Relaxed structures: IrCo3

In IrCo3, every Ir atom was replaced by Cu, Ru, Rh or Pd. Each began in the structure of IrCo3, and the atoms and the lattice relaxed within its symmetry.

IrCo3 (Cmmm), spin-polarized, relaxed in PBE (VASP):
{"group": "Cmmm", "cell": {"a": 5.157, "b": 7.17, "c": 2.595}, "sites": [["Co", "2b", 0, 0.5, 0], ["Co", "4f", 0.25, 0.25, 0.5], ["Ir", "2a", 0, 0, 0]]}

CuCo3 (Cmmm), held on the lattice of IrCo3, spin-polarized, relaxed in PBE (VASP):
{"group": "Cmmm", "cell": {"a": 5.157, "b": 7.17, "c": 2.595}, "sites": [["Co", "2b", 0, 0.5, 0], ["Co", "4f", 0.25, 0.25, 0.5], ["Cu", "2a", 0, 0, 0]]}
